Relaxed structures: Zn2SeTe

In Zn2SeTe, one Te atom in 9 (site 2 of 3) was replaced by S, Br or Bi. All runs used one cell of 36 atoms, in which the atoms and the lattice relaxed.

Zn2SeTe (Cm), relaxed in r2SCAN:
{"group": "Cm", "cell": {"a": 15.454, "b": 4.164, "c": 9.917, "beta": 105.8}, "sites": [["Se", "2a", 0.0164, 0.5, 0.1536], ["Se", "2a", 0.0713, 0.5, 0.762], ["Se", "2a", 0.1765, 0, 0.4884], ["Te", "2a", 0.2311, 0, 0.0988], ["Te", "2a", 0.3497, 0.5, 0.8188], ["Te", "2a", 0.4038, 0.5, 0.4304], ["Zn", "2a", 0.0605, 0, 0.62], ["Zn", "2a", 0.1049, 0, 0.2325], ["Zn", "2a", 0.2172, 0.5, 0.9376], ["Zn", "2a", 0.2691, 0.5, 0.5469], ["Zn", "2a", 0.3941, 0, 0.2675], ["Zn", "2a", 0.4554, 0, 0.8935]]}

Zn2SeTe (Cm), relaxed in r2SCAN+D3(BJ)-ATM:
{"group": "Cm", "cell": {"a": 15.389, "b": 4.145, "c": 9.873, "beta": 105.83}, "sites": [["Se", "2a", 0.0165, 0.5, 0.1536], ["Se", "2a", 0.0713, 0.5, 0.7619], ["Se", "2a", 0.1765, 0, 0.4886], ["Te", "2a", 0.2309, 0, 0.0989], ["Te", "2a", 0.3498, 0.5, 0.8188], ["Te", "2a", 0.4038, 0.5, 0.4305], ["Zn", "2a", 0.0605, 0, 0.6201], ["Zn", "2a", 0.1048, 0, 0.2326], ["Zn", "2a", 0.2173, 0.5, 0.9375], ["Zn", "2a", 0.269, 0.5, 0.5467], ["Zn", "2a", 0.394, 0, 0.2673], ["Zn", "2a", 0.4556, 0, 0.8935]]}

S substituting for Te (site 2 of 3) in Zn2SeTe (Cm), 1 in 9, relaxed in r2SCAN:
36
Lattice="2.6901 0 -9.4815 -7.6741 -6.2009 -0.0098 -7.6741 6.2009 -0.0098" pbc="T T T"
Zn -0.785 -2.053 -8.883
Zn -0.785 2.053 -8.883
Zn -8.703 0 -8.807
Zn -4.635 0 -8.472
Zn -4.447 -4.293 -8.426
Zn -4.447 4.293 -8.426
Te -3.163 -2.089 -7.774
S -10.843 0 -7.772
Te -3.163 2.089 -7.774
Se -6.652 -4.162 -7.254
Se -6.652 4.162 -7.254
Se -6.795 0 -7.245
Zn -6.93 -2.087 -5.901
Zn 0.732 0 -5.879
Zn -6.93 2.087 -5.901
Zn -10.361 0 -5.406
Zn -2.654 -2.069 -5.194
Zn -2.654 2.069 -5.194
Se -9.084 -2.05 -4.669
Se -9.084 2.05 -4.669
Se -1.394 0 -4.632
Te -5.042 -2.063 -4.094
Te -12.679 0 -4.147
Te -5.042 2.063 -4.094
Zn -5.327 -4.14 -2.561
Zn -5.327 4.14 -2.561
Zn -5.339 0 -2.54
Zn -8.689 -2.061 -2.2
Zn -0.967 0 -2.206
Zn -8.689 2.061 -2.2
Se -7.525 0 -1.46
Se -7.497 -4.149 -1.433
Se -7.497 4.149 -1.433
Te -3.279 0 -0.954
Te -10.994 -2.041 -0.908
Te -10.994 2.041 -0.908

S substituting for Te (site 2 of 3) in Zn2SeTe (Cm), 1 in 9, relaxed in PBEsol:
36
Lattice="2.6698 0 -9.4157 -7.6211 -6.1582 -0.0111 -7.6211 6.1582 -0.0111" pbc="T T T"
Zn -0.779 -2.037 -8.822
Zn -0.779 2.037 -8.822
Zn -8.649 0 -8.748
Zn -4.414 -4.264 -8.367
Zn -4.607 0 -8.414
Zn -4.414 4.264 -8.367
Te -3.143 -2.072 -7.721
S -10.771 0 -7.718
Te -3.143 2.072 -7.721
Se -6.604 -4.133 -7.204
Se -6.751 0 -7.197
Se -6.604 4.133 -7.204
Zn -6.88 -2.072 -5.864
Zn -6.88 2.072 -5.864
Zn 0.728 0 -5.838
Zn -10.291 0 -5.371
Zn -2.636 -2.055 -5.158
Zn -2.636 2.055 -5.158
Se -9.022 -2.034 -4.641
Se -1.386 0 -4.603
Se -9.022 2.034 -4.641
Te -5.007 -2.048 -4.067
Te -12.593 0 -4.116
Te -5.007 2.048 -4.067
Zn -5.293 -4.11 -2.542
Zn -5.305 0 -2.521
Zn -5.293 4.11 -2.542
Zn -8.631 -2.047 -2.189
Zn -0.957 0 -2.195
Zn -8.631 2.047 -2.189
Se -7.45 -4.118 -1.42
Se -7.477 0 -1.45
Se -7.45 4.118 -1.42
Te -3.254 0 -0.953
Te -10.919 -2.026 -0.905
Te -10.919 2.026 -0.905

S substituting for Te (site 2 of 3) in Zn2SeTe (Cm), 1 in 9, relaxed in r2SCAN+D3(BJ)-ATM:
36
Lattice="2.6806 0 -9.439 -7.6418 -6.1726 -0.0082 -7.6418 6.1726 -0.0082" pbc="T T T"
Zn -0.782 -2.043 -8.841
Zn -8.668 0 -8.765
Zn -0.782 2.043 -8.841
Zn -4.427 -4.274 -8.387
Zn -4.617 0 -8.432
Zn -4.427 4.274 -8.387
Te -3.15 -2.079 -7.738
S -10.797 0 -7.735
Te -3.15 2.079 -7.738
Se -6.621 -4.143 -7.219
Se -6.766 0 -7.21
Se -6.621 4.143 -7.219
Zn -6.899 -2.078 -5.875
Zn 0.731 0 -5.853
Zn -6.899 2.078 -5.875
Zn -10.314 0 -5.379
Zn -2.641 -2.059 -5.168
Zn -2.641 2.059 -5.168
Se -9.044 -2.04 -4.647
Se -1.386 0 -4.613
Se -9.044 2.04 -4.647
Te -5.019 -2.053 -4.075
Te -12.623 0 -4.125
Te -5.019 2.053 -4.075
Zn -5.305 -4.121 -2.547
Zn -5.318 0 -2.525
Zn -5.305 4.121 -2.547
Zn -8.652 -2.052 -2.19
Zn -0.961 0 -2.198
Zn -8.652 2.052 -2.19
Se -7.494 0 -1.452
Se -7.466 -4.129 -1.424
Se -7.466 4.129 -1.424
Te -3.262 0 -0.951
Te -10.946 -2.031 -0.902
Te -10.946 2.031 -0.902

Br substituting for Te (site 2 of 3) in Zn2SeTe (Cm), 1 in 9, relaxed in r2SCAN:
36
Lattice="2.6524 0 -9.5431 -7.7252 -6.2818 -0.0549 -7.7252 6.2818 -0.0549" pbc="T T T"
Zn -8.478 0 -9.071
Zn -0.876 -2.079 -8.966
Zn -0.876 2.079 -8.966
Zn -4.703 -4.121 -8.637
Zn -4.659 0 -8.566
Zn -4.703 4.121 -8.637
Br -10.977 0 -7.943
Te -3.242 -2.114 -7.818
Te -3.242 2.114 -7.818
Se -6.797 -4.202 -7.354
Se -6.797 4.202 -7.354
Se -6.827 0 -7.308
Zn -7.002 -2.116 -5.981
Zn -7.002 2.116 -5.981
Zn 0.7 0 -5.947
Zn -2.699 -2.08 -5.205
Zn -2.699 2.08 -5.205
Zn -10.328 0 -5.131
Se -9.155 -2.124 -4.725
Se -1.434 0 -4.68
Se -9.155 2.124 -4.725
Te -12.815 0 -4.266
Te -5.116 -2.088 -4.15
Te -5.116 2.088 -4.15
Zn -5.37 -4.201 -2.639
Zn -5.397 0 -2.596
Zn -5.37 4.201 -2.639
Zn -8.71 -2.095 -2.275
Zn -8.71 2.095 -2.275
Zn -1.02 0 -2.243
Se -7.57 -4.213 -1.534
Se -7.59 0 -1.496
Se -7.57 4.213 -1.534
Te -11.072 -2.105 -1.019
Te -3.337 0 -0.974
Te -11.072 2.105 -1.019

Br substituting for Te (site 2 of 3) in Zn2SeTe (Cm), 1 in 9, relaxed in PBEsol:
36
Lattice="2.6296 0 -9.4769 -7.6668 -6.2347 -0.0568 -7.6668 6.2347 -0.0568" pbc="T T T"
Zn -8.435 0 -9.003
Zn -0.869 -2.063 -8.905
Zn -0.869 2.063 -8.905
Zn -4.657 -4.1 -8.575
Zn -4.657 4.1 -8.575
Zn -4.63 0 -8.507
Br -10.888 0 -7.874
Te -3.218 -2.095 -7.762
Te -3.218 2.095 -7.762
Se -6.744 -4.171 -7.305
Se -6.778 0 -7.258
Se -6.744 4.171 -7.305
Zn -6.947 -2.102 -5.945
Zn 0.696 0 -5.905
Zn -6.947 2.102 -5.945
Zn -2.682 -2.065 -5.17
Zn -2.682 2.065 -5.17
Zn -10.26 0 -5.13
Se -9.087 -2.107 -4.699
Se -1.426 0 -4.65
Se -9.087 2.107 -4.699
Te -12.719 0 -4.239
Te -5.08 -2.071 -4.122
Te -5.08 2.071 -4.122
Zn -5.332 -4.169 -2.62
Zn -5.361 0 -2.575
Zn -5.332 4.169 -2.62
Zn -8.647 -2.078 -2.264
Zn -8.647 2.078 -2.264
Zn -1.011 0 -2.231
Se -7.517 -4.181 -1.525
Se -7.538 0 -1.485
Se -7.517 4.181 -1.525
Te -10.99 -2.09 -1.017
Te -3.311 0 -0.972
Te -10.99 2.09 -1.017

Br substituting for Te (site 2 of 3) in Zn2SeTe (Cm), 1 in 9, relaxed in r2SCAN+D3(BJ)-ATM:
36
Lattice="2.6435 0 -9.4965 -7.6918 -6.2519 -0.0526 -7.6918 6.2519 -0.0526" pbc="T T T"
Zn -8.453 0 -9.015
Zn -0.869 -2.069 -8.921
Zn -0.869 2.069 -8.921
Zn -4.676 -4.107 -8.59
Zn -4.676 4.107 -8.59
Zn -4.641 0 -8.519
Br -10.92 0 -7.892
Te -3.225 -2.104 -7.779
Te -3.225 2.104 -7.779
Se -6.763 -4.184 -7.315
Se -6.797 0 -7.268
Se -6.763 4.184 -7.315
Zn -6.971 -2.108 -5.952
Zn -6.971 2.108 -5.952
Zn 0.697 0 -5.917
Zn -2.687 -2.071 -5.177
Zn -2.687 2.071 -5.177
Zn -10.283 0 -5.12
Se -9.114 -2.113 -4.701
Se -1.427 0 -4.658
Se -9.114 2.113 -4.701
Te -12.755 0 -4.246
Te -5.094 -2.077 -4.129
Te -5.094 2.077 -4.129
Zn -5.346 -4.182 -2.625
Zn -5.375 0 -2.579
Zn -5.346 4.182 -2.625
Zn -8.672 -2.085 -2.261
Zn -8.672 2.085 -2.261
Zn -1.015 0 -2.233
Se -7.536 -4.194 -1.524
Se -7.559 0 -1.485
Se -7.536 4.194 -1.524
Te -11.022 -2.094 -1.011
Te -3.32 0 -0.97
Te -11.022 2.094 -1.011

Bi substituting for Te (site 2 of 3) in Zn2SeTe (Cm), 1 in 9, relaxed in r2SCAN:
36
Lattice="2.7139 0 -9.6268 -7.7921 -6.1494 -0.0242 -7.7921 6.1494 -0.0242" pbc="T T T"
Zn -8.602 0 -9.065
Zn -0.857 -2.072 -9.041
Zn -0.857 2.072 -9.041
Zn -4.776 -4.167 -8.662
Zn -4.776 4.167 -8.662
Zn -4.645 0 -8.622
Te -3.217 -2.118 -7.881
Bi -10.936 0 -7.878
Te -3.217 2.118 -7.881
Se -6.883 -4.093 -7.375
Se -6.788 0 -7.395
Se -6.883 4.093 -7.375
Zn -7.05 -2.032 -5.989
Zn 0.735 0 -5.954
Zn -7.05 2.032 -5.989
Zn -2.703 -2.072 -5.257
Zn -10.507 0 -5.277
Zn -2.703 2.072 -5.257
Se -9.18 -2.048 -4.699
Se -1.429 0 -4.706
Se -9.18 2.048 -4.699
Te -5.124 -2.058 -4.182
Te -12.936 0 -4.188
Te -5.124 2.058 -4.182
Zn -5.418 -4.107 -2.579
Zn -5.409 0 -2.599
Zn -5.418 4.107 -2.579
Zn -8.783 -2.051 -2.27
Zn -1.025 0 -2.256
Zn -8.783 2.051 -2.27
Se -7.628 -4.104 -1.507
Se -7.597 0 -1.479
Se -7.628 4.104 -1.507
Te -11.109 -2.049 -1.032
Te -3.35 0 -0.972
Te -11.109 2.049 -1.032

Bi substituting for Te (site 2 of 3) in Zn2SeTe (Cm), 1 in 9, relaxed in PBEsol:
36
Lattice="2.6924 0 -9.5661 -7.7411 -6.0993 -0.027 -7.7411 6.0993 -0.027" pbc="T T T"
Zn -0.858 -2.057 -8.984
Zn -8.54 0 -9.016
Zn -0.858 2.057 -8.984
Zn -4.749 -4.137 -8.608
Zn -4.608 0 -8.568
Zn -4.749 4.137 -8.608
Te -3.198 -2.106 -7.831
Bi -10.86 0 -7.828
Te -3.198 2.106 -7.831
Se -6.743 0 -7.355
Se -6.842 -4.059 -7.332
Se -6.842 4.059 -7.332
Zn -7.005 -2.014 -5.956
Zn -7.005 2.014 -5.956
Zn 0.73 0 -5.919
Zn -2.69 -2.056 -5.227
Zn -10.438 0 -5.237
Zn -2.69 2.056 -5.227
Se -9.121 -2.03 -4.675
Se -1.422 0 -4.68
Se -9.121 2.03 -4.675
Te -5.094 -2.043 -4.159
Te -12.854 0 -4.169
Te -5.094 2.043 -4.159
Zn -5.388 -4.075 -2.561
Zn -5.378 0 -2.583
Zn -5.388 4.075 -2.561
Zn -8.723 -2.035 -2.262
Zn -8.723 2.035 -2.262
Zn -1.022 0 -2.247
Se -7.582 -4.072 -1.496
Se -7.55 0 -1.468
Se -7.582 4.072 -1.496
Te -11.037 -2.032 -1.038
Te -3.331 0 -0.971
Te -11.037 2.032 -1.038

Bi substituting for Te (site 2 of 3) in Zn2SeTe (Cm), 1 in 9, relaxed in r2SCAN+D3(BJ)-ATM:
36
Lattice="2.704 0 -9.5868 -7.7594 -6.118 -0.0228 -7.7594 6.118 -0.0228" pbc="T T T"
Zn -0.855 -2.062 -9.001
Zn -8.564 0 -9.027
Zn -0.855 2.062 -9.001
Zn -4.757 -4.149 -8.626
Zn -4.622 0 -8.584
Zn -4.757 4.149 -8.626
Te -3.204 -2.11 -7.847
Bi -10.887 0 -7.841
Te -3.204 2.11 -7.847
Se -6.758 0 -7.365
Se -6.853 -4.072 -7.342
Se -6.853 4.072 -7.342
Zn -7.02 -2.02 -5.964
Zn -7.02 2.02 -5.964
Zn 0.734 0 -5.93
Zn -2.692 -2.062 -5.235
Zn -10.463 0 -5.247
Zn -2.692 2.062 -5.235
Se -9.139 -2.037 -4.678
Se -1.422 0 -4.688
Se -9.139 2.037 -4.678
Te -5.102 -2.048 -4.165
Te -12.882 0 -4.168
Te -5.102 2.048 -4.165
Zn -5.396 -4.085 -2.563
Zn -5.385 0 -2.586
Zn -5.396 4.085 -2.563
Zn -8.743 -2.039 -2.26
Zn -1.021 0 -2.25
Zn -8.743 2.039 -2.26
Se -7.596 -4.084 -1.498
Se -7.563 0 -1.469
Se -7.596 4.084 -1.498
Te -11.059 -2.038 -1.029
Te -3.334 0 -0.968
Te -11.059 2.038 -1.029
